Crystal record: La2Cu6In (P-3m1)

La2Cu6In was modelled from La2Pd6Al (P-3m1) by replacing Pd by Cu, then replacing Al by In.

Method
VASP relaxed the cell in r2SCAN, with PBE PAW potentials (Cu, In_d, La), a 500 eV cutoff, Gaussian smearing of 0.1 eV. A copy was also relaxed with PBEsol (VASP) and the machine-learned potential PET-MAD-S 1.6.

Computing times, on virtual CPUs of a shared AMD EPYC server
Method | k-points | One run
r2SCAN (VASP) | 7×7×5 | not given
r2SCAN (GPAW) | 7×7×5 | 5 min on 8 CPUs
PBEsol (VASP) | 7×7×5 | not given
SCAN (VASP) | 7×7×5 | not given
MS-PBEl (VASP) | 7×7×5 | not given
PET-MAD-S 1.6 | n/a | under 1 s on 1 CPU
One run is the wall time to compute the 9-atom cell from scratch, at fixed geometry with those k-points, plus any analysis of its bands, orbitals and charges, which differs between methods.

The density of states is a broadened average over interpolated bands, and can be 20% or more from the value at the Fermi level itself.

Properties
Method | Formation energy (eV/atom) | Volume per atom (Å³) | Bulk modulus (GPa) | Density of states at E_F (states/eV per atom)
r2SCAN | −0.167 | 18.37 | n/a | 0.51
PBEsol | −0.140 | 17.72 | n/a | 0.56
PET-MAD-S 1.6 | −0.168 | 18.07 | 75 | n/a

It has no band gap in r2SCAN.

Stability
At 0 K, PET-MAD-S 1.6 finds it unstable, with imaginary vibration in a supercell of 72 atoms (down to 38i cm⁻¹).

Structure
The crystal is trigonal (P-3m1). Its primitive cell in extended XYZ format, in Å:
9
Lattice="5.7383 0 0 -2.8692 4.9695 0 0 0 5.7972" pbc="T T T"
In 0 0 0
Cu -1.264 4.043 3.735
Cu 4.133 0.927 2.062
Cu 0 1.854 3.735
Cu 2.869 3.116 2.062
Cu 1.264 4.043 3.735
Cu 1.605 0.927 2.062
La 0 3.313 0.948
La 2.869 1.657 4.849